Relaxed structures: InGaN2

One point defect at a time was put into InGaN2: N vacancy (next to 1 Ga and 3 In); N vacancy (next to 3 Ga and 1 In); In-on-Ga antisite. The perfect cell has 36 atoms. Its lattice was held, and the atoms relaxed.

A neutral N vacancy (next to 1 Ga and 3 In) in InGaN2 (P3m1), 36-atom cell, relaxed in LDA (VASP):
{"group": "R3m", "cell": {"a": 9.973, "c": 16.38}, "sites": [["Ga", "3a", 0, 0, 0.1667], ["Ga", "3a", 0, 0, 0.4972], ["Ga", "3a", 0, 0, 0.8406], ["Ga", "18c", 0, 0.3337, 0.8326], ["In", "9b", 0.2023, 0.1011, 0.6671], ["In", "9b", 0.2216, 0.4432, 0.6675], ["In", "9b", 0.2219, 0.4438, 0.9992], ["N", "3a", 0, 0, 0.0497], ["N", "3a", 0, 0, 0.381], ["N", "9b", 0.2212, 0.1106, 0.8679], ["N", "9b", 0.2219, 0.1109, 0.5339], ["N", "9b", 0.222, 0.4441, 0.8677], ["N", "18c", 0.0065, 0.337, 0.3822]]}

A neutral N vacancy (next to 3 Ga and 1 In) in InGaN2 (P3m1), 36-atom cell, relaxed in LDA (VASP):
{"group": "R3m", "cell": {"a": 9.973, "c": 16.38}, "sites": [["Ga", "9b", 0.0922, 0.5461, 0.3905], ["Ga", "9b", 0.109, 0.218, 0.0519], ["Ga", "9b", 0.1103, 0.2205, 0.3891], ["In", "3a", 0, 0, 0.2217], ["In", "3a", 0, 0, 0.5581], ["In", "3a", 0, 0, 0.866], ["In", "18c", 0.0005, 0.3335, 0.8898], ["N", "3a", 0, 0, 0.0908], ["N", "3a", 0, 0, 0.4264], ["N", "9b", 0.1068, 0.2136, 0.9349], ["N", "9b", 0.1107, 0.2215, 0.2729], ["N", "9b", 0.1111, 0.2222, 0.6088], ["N", "18c", 0.005, 0.3337, 0.0911]]}

A neutral In-on-Ga antisite in InGaN2 (P3m1), 36-atom cell, relaxed in LDA (VASP):
{"group": "R3m", "cell": {"a": 9.973, "c": 16.38}, "sites": [["Ga", "3a", 0, 0, 0.1658], ["Ga", "3a", 0, 0, 0.499], ["Ga", "18c", 0.0035, 0.3351, 0.1662], ["In", "3a", 0, 0, 0.8342], ["In", "9b", 0.2208, 0.4415, 0.3307], ["In", "9b", 0.2208, 0.4417, 0.6687], ["In", "9b", 0.2222, 0.1111, 0.3325], ["N", "3a", 0, 0, 0.0488], ["N", "3a", 0, 0, 0.3824], ["N", "3a", 0, 0, 0.707], ["N", "9b", 0.2137, 0.4275, 0.5384], ["N", "9b", 0.2221, 0.4441, 0.8677], ["N", "9b", 0.2222, 0.4444, 0.2004], ["N", "18c", 0.0008, 0.335, 0.05]]}
